Relaxed structures: Ga7As3Sb4

In Ga7As3Sb4, one Ga atom in 21 (site 5 of 7) was replaced by Si or Pb. All runs used one cell of 42 atoms, in which the atoms and the lattice relaxed.

Ga7As3Sb4 (Cm), relaxed in BEEF-vdW (VASP):
{"group": "Cm", "cell": {"a": 7.425, "b": 4.287, "c": 24.624, "beta": 95.78}, "sites": [["As", "2a", 0.1775, 0, 0.5334], ["As", "2a", 0.2497, 0.5, 0.2497], ["As", "2a", 0.3224, 0, 0.9665], ["Ga", "2a", 0.0717, 0.5, 0.7146], ["Ga", "2a", 0.1435, 0, 0.4312], ["Ga", "2a", 0.2159, 0.5, 0.1475], ["Ga", "2a", 0.2883, 0, 0.8644], ["Ga", "2a", 0.3545, 0.5, 0.5642], ["Ga", "2a", 0.4269, 0, 0.2813], ["Ga", "2a", 0.4995, 0.5, 0.9977], ["Sb", "2a", 0.0361, 0, 0.1082], ["Sb", "2a", 0.1083, 0.5, 0.8245], ["Sb", "2a", 0.3918, 0.5, 0.675], ["Sb", "2a", 0.4637, 0, 0.3918]]}

Ga7As3Sb4 (Cm), relaxed in HSE06 (our DFT code):
{"group": "Cm", "cell": {"a": 7.286, "b": 4.205, "c": 24.112, "beta": 95.79}, "sites": [["As", "2a", 0.1779, 0, 0.5336], ["As", "2a", 0.2499, 0.5, 0.2499], ["As", "2a", 0.322, 0, 0.966], ["Ga", "2a", 0.0716, 0.5, 0.7144], ["Ga", "2a", 0.1436, 0, 0.4308], ["Ga", "2a", 0.2156, 0.5, 0.147], ["Ga", "2a", 0.2878, 0, 0.8631], ["Ga", "2a", 0.3553, 0.5, 0.5654], ["Ga", "2a", 0.4273, 0, 0.2817], ["Ga", "2a", 0.4994, 0.5, 0.9979], ["Sb", "2a", 0.0359, 0, 0.1083], ["Sb", "2a", 0.1081, 0.5, 0.8245], ["Sb", "2a", 0.3919, 0.5, 0.6757], ["Sb", "2a", 0.4639, 0, 0.392]]}

Si substituting for Ga (site 5 of 7) in Ga7As3Sb4 (Cm), 1 in 21, relaxed in r2SCAN (our DFT code):
42
Lattice="-6.3084 3.6422 0.0056 6.3186 3.6598 -0.0028 2.1188 -1.2233 -23.9744" pbc="T T T"
Sb -4.192 2.42 -21.369
Sb 0.016 2.426 -21.385
Sb 4.226 2.433 -21.387
Ga 0.007 -0.004 -20.443
Ga -2.083 3.644 -20.441
Ga 2.121 3.642 -20.444
As 0.002 -0.001 -17.973
As -2.074 3.646 -17.971
As 2.124 3.633 -17.974
Ga -2.113 1.22 -17.269
Ga 2.117 1.19 -17.271
Ga 0.038 4.873 -17.268
Sb -2.121 1.225 -14.574
Sb 2.117 1.186 -14.576
Sb 0.041 4.876 -14.573
Si -4.203 2.426 -13.621
Ga 0.007 2.43 -13.59
Ga 4.218 2.439 -13.592
As -4.195 2.422 -11.221
As 0.013 2.428 -11.155
As 4.223 2.435 -11.158
Ga -0.008 0.004 -10.439
Ga 2.114 3.635 -10.44
Ga -2.081 3.654 -10.437
Sb 0.017 -0.01 -7.788
Sb -2.102 3.639 -7.786
Sb 2.116 3.661 -7.789
Ga -2.091 1.207 -6.839
Ga 2.112 1.225 -6.842
Ga 0.006 4.861 -6.839
Sb -2.098 1.211 -4.2
Sb 2.11 1.222 -4.202
Sb 0.007 4.864 -4.199
Ga -4.205 2.428 -3.258
Ga 0.005 2.432 -3.253
Ga 4.215 2.439 -3.256
As -4.203 2.427 -0.802
As 0.007 2.432 -0.799
As 4.216 2.438 -0.802
Ga 0.003 -0.002 -0.069
Ga -2.098 3.646 -0.074
Ga 2.112 3.653 -0.076

Si substituting for Ga (site 5 of 7) in Ga7As3Sb4 (Cm), 1 in 21, relaxed in PBEsol (our DFT code):
42
Lattice="-6.2907 3.6319 0.0042 6.2992 3.6466 -0.0021 2.1088 -1.2174 -23.913" pbc="T T T"
Sb -4.186 2.417 -21.317
Sb 0.01 2.421 -21.334
Sb 4.207 2.427 -21.336
Ga 0.002 -0.001 -20.391
Ga -2.083 3.636 -20.39
Ga 2.109 3.633 -20.392
As -0.003 0.002 -17.925
As -2.072 3.637 -17.924
As 2.113 3.622 -17.926
Ga -2.113 1.22 -17.228
Ga 2.106 1.187 -17.23
Ga 0.034 4.861 -17.228
Sb -2.116 1.222 -14.543
Sb 2.107 1.184 -14.546
Sb 0.037 4.862 -14.544
Si -4.191 2.42 -13.588
Ga 0.006 2.424 -13.553
Ga 4.203 2.429 -13.555
As -4.185 2.416 -11.188
As 0.01 2.422 -11.121
As 4.207 2.427 -11.123
Ga -0.007 0.004 -10.414
Ga -2.08 3.642 -10.411
Ga 2.105 3.627 -10.413
Sb 0.018 -0.011 -7.771
Sb -2.097 3.627 -7.768
Sb 2.11 3.65 -7.77
Ga -2.083 1.203 -6.821
Ga 2.106 1.221 -6.823
Ga 0.004 4.844 -6.821
Sb -2.092 1.208 -4.191
Sb 2.103 1.218 -4.192
Sb 0.005 4.849 -4.19
Ga -4.194 2.421 -3.25
Ga 0.004 2.424 -3.243
Ga 4.201 2.431 -3.245
As -4.191 2.42 -0.797
As 0.007 2.424 -0.793
As 4.204 2.429 -0.795
Ga 0.003 -0.002 -0.069
Ga -2.092 3.635 -0.076
Ga 2.106 3.641 -0.078

Si substituting for Ga (site 5 of 7) in Ga7As3Sb4 (Cm), 1 in 21, relaxed in BEEF-vdW (VASP):
42
Lattice="-6.44 3.7181 -0.0001 6.4426 3.7226 0 2.1465 -1.2393 -24.4739" pbc="T T T"
Sb -4.298 2.482 -21.819
Sb -0.005 2.483 -21.832
Sb 4.29 2.485 -21.832
Ga -0.009 0.005 -20.876
Ga -2.147 3.725 -20.876
Ga 2.143 3.72 -20.876
As -0.017 0.01 -18.356
As -2.136 3.729 -18.356
As 2.146 3.708 -18.356
Ga 2.142 1.215 -17.633
Ga -2.177 1.257 -17.635
Ga 0.021 4.978 -17.633
Sb 2.147 1.199 -14.879
Sb -2.186 1.262 -14.879
Sb 0.038 4.982 -14.879
Si -4.296 2.48 -13.906
Ga -0.001 2.481 -13.872
Ga 4.294 2.483 -13.872
As -4.294 2.479 -11.474
As 0.001 2.48 -11.39
As 4.295 2.481 -11.39
Ga -0.015 0.009 -10.65
Ga -2.133 3.727 -10.653
Ga 2.148 3.706 -10.653
Sb 0.014 -0.008 -7.945
Sb -2.151 3.711 -7.947
Sb 2.153 3.73 -7.947
Ga -2.137 1.234 -6.981
Ga 2.153 1.246 -6.982
Ga 0.001 4.953 -6.982
Sb -2.142 1.237 -4.288
Sb 2.151 1.243 -4.289
Sb 0.002 4.957 -4.289
Ga -4.292 2.478 -3.332
Ga 0.004 2.478 -3.324
Ga 4.299 2.481 -3.324
As -4.291 2.477 -0.824
As 0.004 2.478 -0.819
As 4.299 2.48 -0.819
Ga 0.003 -0.002 -0.067
Ga -2.142 3.717 -0.074
Ga 2.153 3.72 -0.074

Si substituting for Ga (site 5 of 7) in Ga7As3Sb4 (Cm), 1 in 21, relaxed in HSE06 (our DFT code):
42
Lattice="-6.3333 3.6566 0.0028 6.3259 3.6437 -0.0014 2.1192 -1.2235 -24.0607" pbc="T T T"
Sb -4.214 2.433 -21.454
Sb 0.005 2.429 -21.466
Sb 4.225 2.425 -21.468
Ga 0.007 -0.004 -20.524
Ga -2.1 3.649 -20.522
Ga 2.116 3.638 -20.523
As 0 0 -18.046
As 2.113 3.632 -18.045
As -2.096 3.654 -18.043
Ga -2.122 1.225 -17.343
Ga 2.119 1.183 -17.344
Ga 0.028 4.874 -17.343
Sb -2.141 1.236 -14.638
Sb 2.112 1.172 -14.637
Sb 0.034 4.886 -14.636
Si -4.214 2.433 -13.665
Ga 0.004 2.43 -13.635
Ga 4.223 2.426 -13.637
As -4.223 2.438 -11.261
As -0.002 2.433 -11.194
As 4.218 2.43 -11.195
Ga -0.01 0.006 -10.465
Ga 2.11 3.632 -10.468
Ga -2.098 3.657 -10.466
Sb 0.007 -0.004 -7.808
Sb -2.123 3.647 -7.809
Sb 2.105 3.659 -7.81
Ga -2.104 1.215 -6.857
Ga 2.11 1.221 -6.861
Ga -0.01 4.863 -6.859
Sb -2.112 1.219 -4.213
Sb 2.107 1.218 -4.216
Sb -0.009 4.867 -4.215
Ga -4.222 2.438 -3.271
Ga -0.002 2.433 -3.266
Ga 4.218 2.429 -3.267
As -4.223 2.438 -0.807
As -0.003 2.433 -0.803
As 4.217 2.43 -0.804
Ga 0.003 -0.002 -0.068
Ga 2.108 3.648 -0.075
Ga -2.112 3.651 -0.074

Pb substituting for Ga (site 5 of 7) in Ga7As3Sb4 (Cm), 1 in 21, relaxed in r2SCAN (our DFT code):
42
Lattice="-6.3453 3.6635 0.0026 6.344 3.6612 -0.0013 2.1227 -1.2255 -24.1986" pbc="T T T"
Sb -4.226 2.44 -21.639
Sb 0.006 2.439 -21.614
Sb 4.235 2.437 -21.615
Ga 0.015 -0.009 -20.691
Ga -2.118 3.653 -20.691
Ga 2.121 3.669 -20.692
As 0.018 -0.01 -18.22
As -2.121 3.651 -18.22
As 2.122 3.672 -18.222
Ga -2.093 1.209 -17.51
Ga 2.122 1.233 -17.512
Ga -0.008 4.87 -17.51
Sb -1.934 1.117 -14.836
Sb 2.122 1.428 -14.839
Sb -0.177 4.773 -14.837
Pb -4.229 2.442 -13.755
Ga 0.005 2.437 -13.709
Ga 4.235 2.438 -13.71
As 0.002 2.44 -11.241
As 4.232 2.439 -11.242
As -4.228 2.441 -11.019
Ga -0.024 0.014 -10.44
Ga 2.118 3.628 -10.439
Ga -2.085 3.676 -10.438
Sb -0.011 0.006 -7.787
Sb 2.116 3.646 -7.786
Sb -2.101 3.669 -7.785
Ga -2.121 1.225 -6.848
Ga 2.117 1.209 -6.849
Ga 0.01 4.887 -6.848
Sb -2.12 1.224 -4.206
Sb 2.112 1.215 -4.207
Sb 0.003 4.888 -4.206
Ga -4.228 2.441 -3.26
Ga 0 2.444 -3.277
Ga 4.227 2.44 -3.278
As -4.226 2.44 -0.807
As 0.001 2.444 -0.819
As 4.228 2.438 -0.821
Ga 0 0 -0.1
Ga -2.112 3.662 -0.082
Ga 2.117 3.659 -0.083

Pb substituting for Ga (site 5 of 7) in Ga7As3Sb4 (Cm), 1 in 21, relaxed in PBEsol (our DFT code):
42
Lattice="-6.3249 3.6517 0.0024 6.3235 3.6494 -0.0012 2.1151 -1.2212 -24.1284" pbc="T T T"
Sb -4.214 2.433 -21.579
Sb 0.004 2.432 -21.553
Sb 4.22 2.43 -21.554
Ga 0.014 -0.008 -20.629
Ga -2.113 3.642 -20.629
Ga 2.113 3.659 -20.631
As 0.015 -0.009 -18.163
As -2.114 3.641 -18.163
As 2.114 3.66 -18.165
Ga -2.091 1.207 -17.46
Ga 2.114 1.227 -17.463
Ga -0.007 4.857 -17.462
Sb -1.925 1.111 -14.796
Sb 2.116 1.426 -14.8
Sb -0.178 4.756 -14.799
Pb -4.216 2.434 -13.723
Ga 0.006 2.429 -13.661
Ga 4.223 2.43 -13.662
As 0.001 2.433 -11.2
As 4.217 2.432 -11.201
As -4.215 2.433 -10.996
Ga -0.024 0.014 -10.413
Ga 2.11 3.618 -10.411
Ga -2.079 3.665 -10.41
Sb -0.009 0.005 -7.768
Sb 2.11 3.635 -7.767
Sb -2.094 3.656 -7.765
Ga -2.113 1.22 -6.829
Ga 2.11 1.205 -6.829
Ga 0.01 4.871 -6.828
Sb -2.113 1.22 -4.196
Sb 2.105 1.211 -4.197
Sb 0.002 4.873 -4.196
Ga -0.001 2.437 -3.267
Ga 4.213 2.432 -3.268
Ga -4.215 2.433 -3.248
As -4.212 2.432 -0.8
As 0.002 2.436 -0.813
As 4.215 2.43 -0.815
Ga 0 0 -0.103
Ga 2.111 3.646 -0.083
Ga -2.104 3.65 -0.082

Pb substituting for Ga (site 5 of 7) in Ga7As3Sb4 (Cm), 1 in 21, relaxed in BEEF-vdW (VASP):
42
Lattice="-6.4778 3.74 0.0016 6.4773 3.7391 -0.0008 2.1639 -1.2493 -24.6682" pbc="T T T"
Sb -4.315 2.491 -22.055
Sb 0.003 2.491 -22.031
Sb 4.322 2.491 -22.032
Ga 0.014 -0.008 -21.098
Ga -2.164 3.733 -21.097
Ga 2.163 3.746 -21.098
As 0.013 -0.008 -18.577
As -2.167 3.731 -18.577
As 2.163 3.75 -18.578
Ga -2.141 1.236 -17.851
Ga 2.162 1.262 -17.849
Ga -0.012 4.976 -17.849
Sb -1.976 1.141 -15.118
Sb 2.165 1.459 -15.118
Sb -0.182 4.875 -15.117
Pb -4.319 2.494 -14.04
Ga 0.002 2.489 -13.972
Ga 4.323 2.493 -13.973
As 0 2.493 -11.457
As 4.318 2.493 -11.458
As -4.318 2.493 -11.261
Ga -0.025 0.014 -10.643
Ga 2.159 3.708 -10.642
Ga -2.132 3.755 -10.641
Sb -0.008 0.005 -7.935
Sb -2.147 3.746 -7.934
Sb 2.16 3.725 -7.934
Ga -2.164 1.249 -6.984
Ga 2.161 1.237 -6.981
Ga 0.009 4.989 -6.98
Sb -2.162 1.248 -4.289
Sb 2.158 1.241 -4.286
Sb 0.003 4.99 -4.285
Ga -4.314 2.491 -3.328
Ga 0 2.495 -3.341
Ga 4.317 2.492 -3.342
As -4.315 2.491 -0.825
As 0.001 2.494 -0.834
As 4.318 2.491 -0.834
Ga 0.002 -0.001 -0.1
Ga -2.156 3.739 -0.082
Ga 2.162 3.737 -0.083

Pb substituting for Ga (site 5 of 7) in Ga7As3Sb4 (Cm), 1 in 21, relaxed in HSE06 (our DFT code):
42
Lattice="-6.3555 3.6694 0.0011 6.3547 3.6679 -0.0006 2.1218 -1.225 -24.229" pbc="T T T"
Sb -4.234 2.444 -21.664
Sb 0.004 2.444 -21.641
Sb 4.24 2.443 -21.641
Ga 0.012 -0.007 -20.718
Ga -2.123 3.661 -20.717
Ga 2.122 3.676 -20.718
As 0.015 -0.009 -18.241
As -2.126 3.66 -18.24
As 2.122 3.679 -18.24
Ga -2.1 1.213 -17.531
Ga 2.122 1.236 -17.531
Ga -0.01 4.881 -17.53
Sb -1.945 1.123 -14.852
Sb 2.119 1.417 -14.85
Sb -0.169 4.793 -14.849
Pb -4.233 2.444 -13.777
Ga 0.001 2.445 -13.727
Ga 4.238 2.445 -13.728
As 0 2.446 -11.254
As 4.237 2.445 -11.255
As -4.238 2.447 -11.052
Ga -0.027 0.015 -10.456
Ga 2.118 3.638 -10.456
Ga -2.092 3.684 -10.456
Sb -0.011 0.007 -7.798
Sb -2.107 3.675 -7.797
Sb 2.118 3.655 -7.797
Ga -2.125 1.227 -6.86
Ga 2.118 1.214 -6.861
Ga 0.007 4.896 -6.86
Sb -2.122 1.225 -4.214
Sb 2.117 1.217 -4.215
Sb 0.003 4.895 -4.214
Ga -4.235 2.445 -3.269
Ga 0 2.448 -3.283
Ga 4.235 2.444 -3.284
As -4.235 2.445 -0.808
As 0 2.448 -0.818
As 4.235 2.444 -0.818
Ga 0 0 -0.097
Ga -2.117 3.669 -0.082
Ga 2.118 3.667 -0.083
